Relaxed structures: RuRh2In3

Biaxial strain was applied to RuRh2In3 in the (001) plane. Positive strain is tensile. The atoms and the rest of the lattice relaxed, so that the only stress is the imposed one.

RuRh2In3 (I4/mmm), relaxed in r2SCAN (VASP):
{"group": "I4/mmm", "cell": {"a": 4.532, "c": 19.25}, "sites": [["In", "4d", 0, 0.5, 0.25], ["In", "8g", 0, 0.5, 0.084], ["Rh", "2a", 0, 0, 0], ["Rh", "2b", 0, 0, 0.5], ["Rh", "4e", 0, 0, 0.1668], ["Ru", "4e", 0, 0, 0.3341]]}

RuRh2In3 (I4/mmm), relaxed in PBEsol (VASP):
{"group": "I4/mmm", "cell": {"a": 4.505, "c": 19.13}, "sites": [["In", "4d", 0, 0.5, 0.25], ["In", "8g", 0, 0.5, 0.0839], ["Rh", "2a", 0, 0, 0], ["Rh", "2b", 0, 0, 0.5], ["Rh", "4e", 0, 0, 0.1668], ["Ru", "4e", 0, 0, 0.3341]]}

RuRh2In3 (I4/mmm), +0.75% biaxial strain in the (001) plane, relaxed in r2SCAN (VASP):
{"group": "I4/mmm", "cell": {"a": 4.566, "c": 19.105}, "sites": [["In", "4d", 0, 0.5, 0.25], ["In", "8g", 0, 0.5, 0.084], ["Rh", "2a", 0, 0, 0], ["Rh", "2b", 0, 0, 0.5], ["Rh", "4e", 0, 0, 0.1667], ["Ru", "4e", 0, 0, 0.334]]}

RuRh2In3 (I4/mmm), +0.75% biaxial strain in the (001) plane, relaxed in PBEsol (VASP):
{"group": "I4/mmm", "cell": {"a": 4.539, "c": 18.98}, "sites": [["In", "4d", 0, 0.5, 0.25], ["In", "8g", 0, 0.5, 0.0839], ["Rh", "2a", 0, 0, 0], ["Rh", "2b", 0, 0, 0.5], ["Rh", "4e", 0, 0, 0.1667], ["Ru", "4e", 0, 0, 0.334]]}

RuRh2In3 (I4/mmm), +1.5% biaxial strain in the (001) plane, relaxed in r2SCAN (VASP):
{"group": "I4/mmm", "cell": {"a": 4.6, "c": 18.973}, "sites": [["In", "4d", 0, 0.5, 0.25], ["In", "8g", 0, 0.5, 0.084], ["Rh", "2a", 0, 0, 0], ["Rh", "2b", 0, 0, 0.5], ["Rh", "4e", 0, 0, 0.1665], ["Ru", "4e", 0, 0, 0.3339]]}

RuRh2In3 (I4/mmm), +1.5% biaxial strain in the (001) plane, relaxed in PBEsol (VASP):
{"group": "I4/mmm", "cell": {"a": 4.572, "c": 18.84}, "sites": [["In", "4d", 0, 0.5, 0.25], ["In", "8g", 0, 0.5, 0.0839], ["Rh", "2a", 0, 0, 0], ["Rh", "2b", 0, 0, 0.5], ["Rh", "4e", 0, 0, 0.1666], ["Ru", "4e", 0, 0, 0.3339]]}

RuRh2In3 (I4/mmm), +2.25% biaxial strain in the (001) plane, relaxed in r2SCAN (VASP):
{"group": "I4/mmm", "cell": {"a": 4.634, "c": 18.84}, "sites": [["In", "4d", 0, 0.5, 0.25], ["In", "8g", 0, 0.5, 0.084], ["Rh", "2a", 0, 0, 0], ["Rh", "2b", 0, 0, 0.5], ["Rh", "4e", 0, 0, 0.1664], ["Ru", "4e", 0, 0, 0.3339]]}

RuRh2In3 (I4/mmm), +2.25% biaxial strain in the (001) plane, relaxed in PBEsol (VASP):
{"group": "I4/mmm", "cell": {"a": 4.606, "c": 18.709}, "sites": [["In", "4d", 0, 0.5, 0.25], ["In", "8g", 0, 0.5, 0.0839], ["Rh", "2a", 0, 0, 0], ["Rh", "2b", 0, 0, 0.5], ["Rh", "4e", 0, 0, 0.1665], ["Ru", "4e", 0, 0, 0.3339]]}

RuRh2In3 (I4/mmm), +2.25% biaxial strain in the (001) plane, other dimensions held, relaxed in r2SCAN (VASP):
{"group": "I4/mmm", "cell": {"a": 4.634, "c": 19.25}, "sites": [["In", "4d", 0, 0.5, 0.25], ["In", "8g", 0, 0.5, 0.0841], ["Rh", "2a", 0, 0, 0], ["Rh", "2b", 0, 0, 0.5], ["Rh", "4e", 0, 0, 0.1667], ["Ru", "4e", 0, 0, 0.3341]]}

RuRh2In3 (I4/mmm), +2.25% biaxial strain in the (001) plane, other dimensions held, relaxed in PBEsol (VASP):
{"group": "I4/mmm", "cell": {"a": 4.606, "c": 19.13}, "sites": [["In", "4d", 0, 0.5, 0.25], ["In", "8g", 0, 0.5, 0.084], ["Rh", "2a", 0, 0, 0], ["Rh", "2b", 0, 0, 0.5], ["Rh", "4e", 0, 0, 0.1667], ["Ru", "4e", 0, 0, 0.3341]]}
